Relaxed structures: Nb6MoW3

In Nb6MoW3, every Nb atom was replaced by V, Zr or Ta. Each began in the structure of Nb6MoW3, and the atoms and the lattice relaxed within its symmetry.

Nb6MoW3 (Amm2), relaxed in r2SCAN+D3(BJ) (our DFT code):
{"group": "Amm2", "cell": {"a": 4.55, "b": 4.556, "c": 16.178}, "sites": [["Mo", "2a", 0, 0, 0.6], ["Nb", "2a", 0, 0, 0.0004], ["Nb", "2a", 0, 0, 0.1965], ["Nb", "2a", 0, 0, 0.8035], ["Nb", "2b", 0.5, 0, 0.3028], ["Nb", "2b", 0.5, 0, 0.5002], ["Nb", "2b", 0.5, 0, 0.6967], ["W", "2a", 0, 0, 0.3997], ["W", "2b", 0.5, 0, 0.0999], ["W", "2b", 0.5, 0, 0.9003]]}

Nb6MoW3 (Amm2), relaxed in HISS (our DFT code):
{"group": "Amm2", "cell": {"a": 4.601, "b": 4.516, "c": 16.186}, "sites": [["Mo", "2a", 0, 0, 0.3998], ["Nb", "2a", 0, 0, 0.1954], ["Nb", "2a", 0, 0, 0.8047], ["Nb", "2a", 0, 0, 0.9993], ["Nb", "2b", 0.5, 0, 0.3043], ["Nb", "2b", 0.5, 0, 0.4996], ["Nb", "2b", 0.5, 0, 0.6965], ["W", "2a", 0, 0, 0.6006], ["W", "2b", 0.5, 0, 0.0997], ["W", "2b", 0.5, 0, 0.9]]}

V6MoW3 (Amm2), relaxed in PBEsol (our DFT code):
{"group": "Amm2", "cell": {"a": 4.292, "b": 4.299, "c": 15.074}, "sites": [["Mo", "2a", 0, 0, 0.6015], ["V", "2a", 0, 0, 0.0004], ["V", "2a", 0, 0, 0.2006], ["V", "2a", 0, 0, 0.7994], ["V", "2b", 0.5, 0, 0.2986], ["V", "2b", 0.5, 0, 0.5003], ["V", "2b", 0.5, 0, 0.7008], ["W", "2a", 0, 0, 0.3981], ["W", "2b", 0.5, 0, 0.1014], ["W", "2b", 0.5, 0, 0.8988]]}

V6MoW3 (Amm2), relaxed in SG4 (VASP):
{"group": "Amm2", "cell": {"a": 4.299, "b": 4.309, "c": 15.098}, "sites": [["Mo", "2a", 0, 0, 0.6015], ["V", "2a", 0, 0, 0.0005], ["V", "2a", 0, 0, 0.2006], ["V", "2a", 0, 0, 0.7994], ["V", "2b", 0.5, 0, 0.2986], ["V", "2b", 0.5, 0, 0.5003], ["V", "2b", 0.5, 0, 0.7008], ["W", "2a", 0, 0, 0.3981], ["W", "2b", 0.5, 0, 0.1014], ["W", "2b", 0.5, 0, 0.8989]]}

V6MoW3 (Amm2), relaxed in r2SCAN+D3(BJ) (our DFT code):
{"group": "Amm2", "cell": {"a": 4.3, "b": 4.311, "c": 15.052}, "sites": [["Mo", "2a", 0, 0, 0.6016], ["V", "2a", 0, 0, 0.0004], ["V", "2a", 0, 0, 0.2005], ["V", "2a", 0, 0, 0.7996], ["V", "2b", 0.5, 0, 0.2986], ["V", "2b", 0.5, 0, 0.5003], ["V", "2b", 0.5, 0, 0.7007], ["W", "2a", 0, 0, 0.3979], ["W", "2b", 0.5, 0, 0.1015], ["W", "2b", 0.5, 0, 0.8988]]}

V6MoW3 (Amm2), relaxed in HISS (our DFT code):
{"group": "Amm2", "cell": {"a": 4.331, "b": 4.315, "c": 14.877}, "sites": [["Mo", "2a", 0, 0, 0.3985], ["V", "2a", 0, 0, 0.2007], ["V", "2a", 0, 0, 0.799], ["V", "2a", 0, 0, 0.9991], ["V", "2b", 0.5, 0, 0.2986], ["V", "2b", 0.5, 0, 0.4997], ["V", "2b", 0.5, 0, 0.7025], ["W", "2a", 0, 0, 0.6027], ["W", "2b", 0.5, 0, 0.1008], ["W", "2b", 0.5, 0, 0.8983]]}

Zr6MoW3 (Amm2), relaxed in PBEsol (our DFT code):
{"group": "Amm2", "cell": {"a": 4.738, "b": 4.73, "c": 16.995}, "sites": [["Mo", "2a", 0, 0, 0.6014], ["W", "2a", 0, 0, 0.3987], ["W", "2b", 0.5, 0, 0.0993], ["W", "2b", 0.5, 0, 0.9014], ["Zr", "2a", 0, 0, 0.0003], ["Zr", "2a", 0, 0, 0.1886], ["Zr", "2a", 0, 0, 0.8112], ["Zr", "2b", 0.5, 0, 0.3107], ["Zr", "2b", 0.5, 0, 0.5001], ["Zr", "2b", 0.5, 0, 0.6882]]}

Zr6MoW3 (Amm2), relaxed in SG4 (VASP):
{"group": "Amm2", "cell": {"a": 4.742, "b": 4.739, "c": 17.041}, "sites": [["Mo", "2a", 0, 0, 0.3985], ["W", "2a", 0, 0, 0.6014], ["W", "2b", 0.5, 0, 0.0982], ["W", "2b", 0.5, 0, 0.901], ["Zr", "2a", 0, 0, 0.1887], ["Zr", "2a", 0, 0, 0.8114], ["Zr", "2a", 0, 0, 0.9997], ["Zr", "2b", 0.5, 0, 0.312], ["Zr", "2b", 0.5, 0, 0.4999], ["Zr", "2b", 0.5, 0, 0.6892]]}

Zr6MoW3 (Amm2), relaxed in r2SCAN+D3(BJ) (our DFT code):
{"group": "Amm2", "cell": {"a": 4.77, "b": 4.765, "c": 17.104}, "sites": [["Mo", "2a", 0, 0, 0.6031], ["W", "2a", 0, 0, 0.3975], ["W", "2b", 0.5, 0, 0.0983], ["W", "2b", 0.5, 0, 0.9022], ["Zr", "2a", 0, 0, 0.0002], ["Zr", "2a", 0, 0, 0.1875], ["Zr", "2a", 0, 0, 0.8124], ["Zr", "2b", 0.5, 0, 0.3121], ["Zr", "2b", 0.5, 0, 0.5], ["Zr", "2b", 0.5, 0, 0.6866]]}

Zr6MoW3 (Amm2), relaxed in HISS (our DFT code) (doubtful: this method may have relaxed the cell to another structure than the given one):
{"group": "Amm2", "cell": {"a": 4.912, "b": 4.927, "c": 16.739}, "sites": [["Mo", "2a", 0, 0, 0.6076], ["W", "2a", 0, 0, 0.3918], ["W", "2b", 0.5, 0, 0.0823], ["W", "2b", 0.5, 0, 0.9179], ["Zr", "2a", 0, 0, 0.0005], ["Zr", "2a", 0, 0, 0.1897], ["Zr", "2a", 0, 0, 0.812], ["Zr", "2b", 0.5, 0, 0.3172], ["Zr", "2b", 0.5, 0, 0.4997], ["Zr", "2b", 0.5, 0, 0.6813]]}

Ta6MoW3 (Amm2), relaxed in PBEsol (our DFT code) (doubtful: two programs disagree under PBEsol):
{"group": "Amm2", "cell": {"a": 4.554, "b": 4.554, "c": 16.098}, "sites": [["Mo", "2a", 0, 0, 0.3999], ["Ta", "2a", 0, 0, 0.1962], ["Ta", "2a", 0, 0, 0.804], ["Ta", "2a", 0, 0, 0.9996], ["Ta", "2b", 0.5, 0, 0.3039], ["Ta", "2b", 0.5, 0, 0.4997], ["Ta", "2b", 0.5, 0, 0.6967], ["W", "2a", 0, 0, 0.6002], ["W", "2b", 0.5, 0, 0.0998], ["W", "2b", 0.5, 0, 0.9001]]}

Ta6MoW3 (Amm2), relaxed in SG4 (VASP):
{"group": "Amm2", "cell": {"a": 4.56, "b": 4.563, "c": 16.119}, "sites": [["Mo", "2a", 0, 0, 0.6001], ["Ta", "2a", 0, 0, 0.0004], ["Ta", "2a", 0, 0, 0.196], ["Ta", "2a", 0, 0, 0.8038], ["Ta", "2b", 0.5, 0, 0.3033], ["Ta", "2b", 0.5, 0, 0.5003], ["Ta", "2b", 0.5, 0, 0.6961], ["W", "2a", 0, 0, 0.3998], ["W", "2b", 0.5, 0, 0.0999], ["W", "2b", 0.5, 0, 0.9002]]}

Ta6MoW3 (Amm2), relaxed in r2SCAN+D3(BJ) (our DFT code):
{"group": "Amm2", "cell": {"a": 4.563, "b": 4.568, "c": 16.105}, "sites": [["Mo", "2a", 0, 0, 0.6003], ["Ta", "2a", 0, 0, 0.0003], ["Ta", "2a", 0, 0, 0.1957], ["Ta", "2a", 0, 0, 0.8043], ["Ta", "2b", 0.5, 0, 0.3036], ["Ta", "2b", 0.5, 0, 0.5003], ["Ta", "2b", 0.5, 0, 0.6958], ["W", "2a", 0, 0, 0.3997], ["W", "2b", 0.5, 0, 0.1001], ["W", "2b", 0.5, 0, 0.9001]]}

Ta6MoW3 (Amm2), relaxed in HSE06 (our DFT code):
{"group": "Amm2", "cell": {"a": 4.587, "b": 4.582, "c": 16.15}, "sites": [["Mo", "2a", 0, 0, 0.3996], ["Ta", "2a", 0, 0, 0.195], ["Ta", "2a", 0, 0, 0.8052], ["Ta", "2a", 0, 0, 0.9995], ["Ta", "2b", 0.5, 0, 0.305], ["Ta", "2b", 0.5, 0, 0.4996], ["Ta", "2b", 0.5, 0, 0.6957], ["W", "2a", 0, 0, 0.6005], ["W", "2b", 0.5, 0, 0.1], ["W", "2b", 0.5, 0, 0.8998]]}

Ta6MoW3 (Amm2), relaxed in HISS (our DFT code):
{"group": "Amm2", "cell": {"a": 4.585, "b": 4.585, "c": 16.119}, "sites": [["Mo", "2a", 0, 0, 0.6004], ["Ta", "2a", 0, 0, 0.0006], ["Ta", "2a", 0, 0, 0.1943], ["Ta", "2a", 0, 0, 0.8055], ["Ta", "2b", 0.5, 0, 0.3046], ["Ta", "2b", 0.5, 0, 0.5005], ["Ta", "2b", 0.5, 0, 0.6944], ["W", "2a", 0, 0, 0.3994], ["W", "2b", 0.5, 0, 0.1002], ["W", "2b", 0.5, 0, 0.9001]]}

V6MoW3 (Amm2), held on the lattice of Nb6MoW3, relaxed in r2SCAN (our DFT code):
{"group": "Amm2", "cell": {"a": 4.58, "b": 4.573, "c": 16.255}, "sites": [["Mo", "2a", 0, 0, 0.3985], ["V", "2a", 0, 0, 0.1954], ["V", "2a", 0, 0, 0.8039], ["V", "2a", 0, 0, 0], ["V", "2b", 0.5, 0, 0.3038], ["V", "2b", 0.5, 0, 0.5001], ["V", "2b", 0.5, 0, 0.6968], ["W", "2a", 0, 0, 0.602], ["W", "2b", 0.5, 0, 0.1007], ["W", "2b", 0.5, 0, 0.8988]]}

V6MoW3 (Amm2), held on the lattice of Nb6MoW3, relaxed in PBEsol (our DFT code):
{"group": "Amm2", "cell": {"a": 4.54, "b": 4.542, "c": 16.134}, "sites": [["Mo", "2a", 0, 0, 0.6015], ["V", "2a", 0, 0, 0], ["V", "2a", 0, 0, 0.1965], ["V", "2a", 0, 0, 0.804], ["V", "2b", 0.5, 0, 0.3028], ["V", "2b", 0.5, 0, 0.5], ["V", "2b", 0.5, 0, 0.6967], ["W", "2a", 0, 0, 0.3982], ["W", "2b", 0.5, 0, 0.1012], ["W", "2b", 0.5, 0, 0.8992]]}

V6MoW3 (Amm2), held on the lattice of Nb6MoW3, relaxed in SG4 (VASP):
{"group": "Amm2", "cell": {"a": 4.544, "b": 4.544, "c": 16.14}, "sites": [["Mo", "2a", 0, 0, 0.6014], ["V", "2a", 0, 0, 0.0001], ["V", "2a", 0, 0, 0.1967], ["V", "2a", 0, 0, 0.8038], ["V", "2b", 0.5, 0, 0.3026], ["V", "2b", 0.5, 0, 0.5], ["V", "2b", 0.5, 0, 0.6968], ["W", "2a", 0, 0, 0.3982], ["W", "2b", 0.5, 0, 0.1011], ["W", "2b", 0.5, 0, 0.8993]]}

V6MoW3 (Amm2), held on the lattice of Nb6MoW3, relaxed in r2SCAN+D3(BJ) (our DFT code):
{"group": "Amm2", "cell": {"a": 4.551, "b": 4.555, "c": 16.179}, "sites": [["Mo", "2a", 0, 0, 0.6016], ["V", "2a", 0, 0, 0.0001], ["V", "2a", 0, 0, 0.1967], ["V", "2a", 0, 0, 0.8039], ["V", "2b", 0.5, 0, 0.3025], ["V", "2b", 0.5, 0, 0.5], ["V", "2b", 0.5, 0, 0.6968], ["W", "2a", 0, 0, 0.3979], ["W", "2b", 0.5, 0, 0.1012], ["W", "2b", 0.5, 0, 0.8992]]}

V6MoW3 (Amm2), held on the lattice of Nb6MoW3, relaxed in HISS (our DFT code):
{"group": "Amm2", "cell": {"a": 4.571, "b": 4.552, "c": 16.162}, "sites": [["Mo", "2a", 0, 0, 0.6022], ["V", "2a", 0, 0, 0.002], ["V", "2a", 0, 0, 0.1971], ["V", "2a", 0, 0, 0.8057], ["V", "2b", 0.5, 0, 0.3008], ["V", "2b", 0.5, 0, 0.499], ["V", "2b", 0.5, 0, 0.6953], ["W", "2a", 0, 0, 0.3963], ["W", "2b", 0.5, 0, 0.1012], ["W", "2b", 0.5, 0, 0.9004]]}
